Computed properties of TiMoGe (Pmm2)

TiMoGe was modelled from TiNbGe (Pmm2) by replacing Nb by Mo.

Method
The geometry is from r2SCAN (our DFT code, 500 eV cutoff) under symmetry constraints. Values from PBEsol (our DFT code) follow a separate relaxation.

Computing times, on virtual CPUs of a shared AMD EPYC server
Method | k-points | One run
r2SCAN (our DFT code) | 10×9×5 | 65 s on 1 CPU
PBEsol (our DFT code) | 10×9×5 | 43 s on 1 CPU
rSCAN (VASP) | 10×9×5 | not given
TASK (VASP) | 10×9×5 | not given
HSE06 (our DFT code) | 8×7×4 | 1.8 min on 2 CPUs
HISS (our DFT code) | 8×7×4 | 2.1 min on 2 CPUs
One run is the wall time to compute the 6-atom cell from scratch, at fixed geometry with those k-points, plus any analysis of its bands, orbitals and charges, which differs between methods.

The cell's proportions changed by 28% as it relaxed. In a related crystal, the Drude plasma energy (mean over directions) still moved with a finer grid through the Fermi surface. The plasma energy is the unscreened one, from the bands' slopes on the Fermi surface, which was sampled on a fine grid of its own, and not on the k-mesh. It is not the plasmon's energy, which is shifted by transitions between bands. Among metals that have been measured, Drude fits to optical data mostly come within 10% of such values for simple and noble metals. They are up to about 40% lower for transition metals and their compounds, and lower still for strongly correlated ones. The mean over directions is a root mean square. The product ρλ of resistivity and mean free path follows from the Fermi surface alone, which was sampled on a fine grid of its own, and not on the k-mesh. It assumes one mean free path λ for all electrons, and gives neither ρ nor λ by itself. The smaller it is, the less resistivity a thin film's or wire's surfaces add. As a guide to real films it is rough: among metals that have been measured, fits to resistivity against thickness match it for some, and are larger for most, at times tenfold. The mean over directions is a harmonic one.

Structure
The crystal is orthorhombic, Pmm2 (No. 25), with a = 3.313 Å, b = 4.045 Å, c = 6.981 Å. Its sites are Ti 1a (0, 0, 0.986), 1b (0, 1/2, 0.616); Ge 1a (0, 0, 0.358), 1d (1/2, 1/2, 0.914); Mo 1c (1/2, 0, 0.652), 1d (1/2, 1/2, 0.284).

Stability
At 0 K, PBEsol finds an imaginary vibration in a supercell of 192 atoms, which may only come from too few k-points.

Properties
Property | r2SCAN | PBEsol
Formation energy (eV/atom) | −0.442 | −0.467
Volume per atom (Å³) | 15.59 | 15.27
Drude plasma energy (mean over directions), in eV | 1.80 | 1.91
Resistivity times mean free path, ρλ (mean over directions), in 10⁻¹⁶ Ω m² | 39.0 | 32.9

It has no band gap in r2SCAN, and the states at the Fermi level are mainly Mo d and Ti d. It has none in HSE06 or HISS either.